Relaxed structures: LiLaZn4Ge4

A uniaxial stress strained LiLaZn4Ge4 along [110]. Positive strain is tensile. The atoms and the rest of the lattice relaxed, so that the only stress is the imposed one.

LiLaZn4Ge4 (P4mm), -3% uniaxial strain along [110], relaxed in PBEsol (GPAW):
{"group": "Cmm2", "cell": {"a": 5.801, "b": 6.064, "c": 10.564}, "sites": [["Ge", "2a", 0, 0, 0.1361], ["Ge", "2b", 0, 0.5, 0.8632], ["Ge", "4c", 0.25, 0.25, 0.4999], ["La", "2a", 0, 0, 0.7574], ["Li", "2b", 0, 0.5, 0.2327], ["Zn", "2a", 0, 0, 0.3613], ["Zn", "2b", 0, 0.5, 0.6347], ["Zn", "4c", 0.25, 0.25, 0.0075]]}

LiLaZn4Ge4 (P4mm), -1.5% uniaxial strain along [110], relaxed in PBEsol (GPAW):
{"group": "Cmm2", "cell": {"a": 5.891, "b": 6.033, "c": 10.527}, "sites": [["Ge", "2a", 0, 0, 0.1353], ["Ge", "2b", 0, 0.5, 0.863], ["Ge", "4c", 0.25, 0.25, 0.4994], ["La", "2a", 0, 0, 0.7573], ["Li", "2b", 0, 0.5, 0.2355], ["Zn", "2a", 0, 0, 0.3614], ["Zn", "2b", 0, 0.5, 0.634], ["Zn", "4c", 0.25, 0.25, 0.0073]]}

LiLaZn4Ge4 (P4mm), +1.5% uniaxial strain along [110], relaxed in PBEsol (GPAW):
{"group": "Cmm2", "cell": {"a": 5.929, "b": 6.07, "c": 10.484}, "sites": [["Ge", "2a", 0, 0, 0.8655], ["Ge", "2b", 0, 0.5, 0.1369], ["Ge", "4c", 0.25, 0.25, 0.5009], ["La", "2a", 0, 0, 0.2425], ["Li", "2b", 0, 0.5, 0.7628], ["Zn", "2a", 0, 0, 0.6384], ["Zn", "2b", 0, 0.5, 0.3666], ["Zn", "4c", 0.25, 0.25, 0.9927]]}

LiLaZn4Ge4 (P4mm), +3% uniaxial strain along [110], relaxed in PBEsol (GPAW):
{"group": "Cmm2", "cell": {"a": 5.905, "b": 6.16, "c": 10.447}, "sites": [["Ge", "2a", 0, 0, 0.8663], ["Ge", "2b", 0, 0.5, 0.1366], ["Ge", "4c", 0.25, 0.25, 0.5012], ["La", "2a", 0, 0, 0.2423], ["Li", "2b", 0, 0.5, 0.7616], ["Zn", "2a", 0, 0, 0.6382], ["Zn", "2b", 0, 0.5, 0.3671], ["Zn", "4c", 0.25, 0.25, 0.9928]]}

LiLaZn4Ge4 (P4mm), +3% uniaxial strain along [110], other dimensions held, relaxed in PBEsol (GPAW):
{"group": "Cmm2", "cell": {"a": 5.981, "b": 6.16, "c": 10.504}, "sites": [["Ge", "2a", 0, 0, 0.8668], ["Ge", "2b", 0, 0.5, 0.1368], ["Ge", "4c", 0.25, 0.25, 0.5008], ["La", "2a", 0, 0, 0.2417], ["Li", "2b", 0, 0.5, 0.7622], ["Zn", "2a", 0, 0, 0.638], ["Zn", "2b", 0, 0.5, 0.3671], ["Zn", "4c", 0.25, 0.25, 0.9929]]}
